Relaxed structures: PtNiAl2

A uniaxial stress strained PtNiAl2 along [010]. Positive strain is tensile. Indices refer to the conventional cell of the ordered crystal (Pmn21). The atoms and the rest of the lattice relaxed, so that the only stress is the imposed one.

PtNiAl2 (Pmn21), -1.5% uniaxial strain along [010], relaxed in PBE (VASP):
{"group": "Pmn2_1", "cell": {"a": 4.159, "b": 5.14, "c": 5.224}, "sites": [["Al", "2a", 0, 0.3982, 0.136], ["Al", "2a", 0, 0.8991, 0.3711], ["Ni", "2a", 0, 0.8028, 0.8362], ["Pt", "2a", 0, 0.3008, 0.6567]]}

PtNiAl2 (Pmn21), -3% uniaxial strain along [010], relaxed in PBE (VASP):
{"group": "Pmn2_1", "cell": {"a": 4.18, "b": 5.062, "c": 5.237}, "sites": [["Al", "2a", 0, 0.3931, 0.1344], ["Al", "2a", 0, 0.894, 0.3724], ["Ni", "2a", 0, 0.8085, 0.8392], ["Pt", "2a", 0, 0.3061, 0.6539]]}

PtNiAl2 (Pmn21), -4.5% uniaxial strain along [010], relaxed in PBE (VASP):
{"group": "Pmn2_1", "cell": {"a": 4.208, "b": 4.984, "c": 5.242}, "sites": [["Al", "2a", 0, 0.3864, 0.1325], ["Al", "2a", 0, 0.8875, 0.3739], ["Ni", "2a", 0, 0.817, 0.8441], ["Pt", "2a", 0, 0.3139, 0.6495]]}

PtNiAl2 (Pmn21), -4.5% uniaxial strain along [010], other dimensions held, relaxed in PBE (VASP):
{"group": "Pmn2_1", "cell": {"a": 4.142, "b": 4.984, "c": 5.205}, "sites": [["Al", "2a", 0, 0.3855, 0.1333], ["Al", "2a", 0, 0.8883, 0.3737], ["Ni", "2a", 0, 0.8163, 0.843], ["Pt", "2a", 0, 0.3132, 0.65]]}
